Relaxed structures: AgCu3O2

Films of AgCu3O2 with (0001) faces were cut to different thicknesses. Each has the bulk's composition, and bare surfaces. Indices refer to the conventional cell of the ordered crystal (R-3m). The in-plane lattice was held at the bulk's, and all atoms relaxed.

The (0001) surface of AgCu3O2 (R-3m), 6.2 Å film, relaxed in PBE (Quantum ESPRESSO):
12
Lattice="5.7101 0 0 -2.855 4.9451 0 0 0 17.7684" pbc="T T F"
O 0 0 6.353
Cu 1.41 0.814 7.172
Cu 4.3 0.814 7.172
Cu 2.855 3.317 7.172
Ag 0 3.297 7.404
O 2.855 1.648 7.956
O 0 3.297 9.813
Ag 2.855 1.648 10.364
Cu 0 1.628 10.596
Cu -1.445 4.131 10.596
Cu 1.445 4.131 10.596
O 0 0 11.416

The (0001) surface of AgCu3O2 (R-3m), 9.4 Å film, relaxed in PBE (Quantum ESPRESSO):
18
Lattice="5.7101 0 0 -2.855 4.9451 0 0 0 20.8865" pbc="T T F"
O 0 0 6.386
Cu 1.412 0.815 7.21
Cu 4.298 0.815 7.21
Cu 2.855 3.315 7.21
Ag 0 3.297 7.263
O 2.855 1.648 8.009
O 0 3.297 9.636
Cu 0 1.648 10.443
Ag 2.855 1.648 10.443
Cu -1.428 4.121 10.443
Cu 1.428 4.121 10.443
O 0 0 11.25
O 2.855 1.648 12.877
Ag 0 0 13.623
Cu -1.412 2.482 13.676
Cu 1.412 2.482 13.676
Cu 0 4.927 13.676
O 0 3.297 14.5

The (0001) surface of AgCu3O2 (R-3m), 12.5 Å film, relaxed in PBE (Quantum ESPRESSO):
24
Lattice="5.7101 0 0 -2.855 4.9451 0 0 0 24.0046" pbc="T T F"
O 0 0 6.344
Cu 1.409 0.814 7.17
Cu 4.301 0.814 7.17
Cu 2.855 3.318 7.17
Ag 0 3.297 7.309
O 2.855 1.648 7.963
O 0 3.297 9.681
Ag 2.855 1.648 10.324
Cu 0 1.652 10.511
Cu -1.424 4.119 10.511
Cu 1.424 4.119 10.511
O 0 0 11.326
O 2.855 1.648 12.678
Cu -1.424 2.474 13.494
Cu 1.424 2.474 13.494
Cu 0 4.941 13.494
Ag 0 0 13.681
O 0 3.297 14.323
O 0 0 16.041
Ag 0 3.297 16.696
Cu 1.446 0.835 16.835
Cu 4.264 0.835 16.835
Cu 2.855 3.276 16.835
O 2.855 1.648 17.66
